Relaxed structures: BaSrRhGe

In BaSrRhGe, every Ge atom was replaced by Si, Sn or Pb. Each began in the structure of BaSrRhGe, and the atoms and the lattice relaxed within its symmetry.

BaSrRhSi (R3m), relaxed in PBEsol (GPAW):
{"group": "R3m", "cell": {"a": 4.204, "c": 25.582}, "sites": [["Ba", "3a", 0, 0, 0.9994], ["Rh", "3a", 0, 0, 0.4184], ["Si", "3a", 0, 0, 0.7535], ["Sr", "3a", 0, 0, 0.167]]}

BaSrRhSn (R3m), relaxed in PBEsol (GPAW):
{"group": "R3m", "cell": {"a": 4.573, "c": 25.241}, "sites": [["Ba", "3a", 0, 0, 0.0004], ["Rh", "3a", 0, 0, 0.4184], ["Sn", "3a", 0, 0, 0.754], ["Sr", "3a", 0, 0, 0.1656]]}

BaSrRhPb (R3m), relaxed in PBEsol (GPAW):
{"group": "R3m", "cell": {"a": 4.701, "c": 24.245}, "sites": [["Ba", "3a", 0, 0, 0.0003], ["Pb", "3a", 0, 0, 0.2455], ["Rh", "3a", 0, 0, 0.5819], ["Sr", "3a", 0, 0, 0.834]]}

BaSrRhPb (R3m), held on the lattice of BaSrRhGe, relaxed in r2SCAN (VASP):
{"group": "R3m", "cell": {"a": 4.34, "c": 25.9}, "sites": [["Ba", "3a", 0, 0, 0.0067], ["Pb", "3a", 0, 0, 0.2345], ["Rh", "3a", 0, 0, 0.602], ["Sr", "3a", 0, 0, 0.8185]]}

BaSrRhPb (R3m), held on the lattice of BaSrRhGe, relaxed in PBEsol (GPAW):
{"group": "R3m", "cell": {"a": 4.313, "c": 25.34}, "sites": [["Ba", "3a", 0, 0, 0.008], ["Pb", "3a", 0, 0, 0.234], ["Rh", "3a", 0, 0, 0.6023], ["Sr", "3a", 0, 0, 0.8174]]}
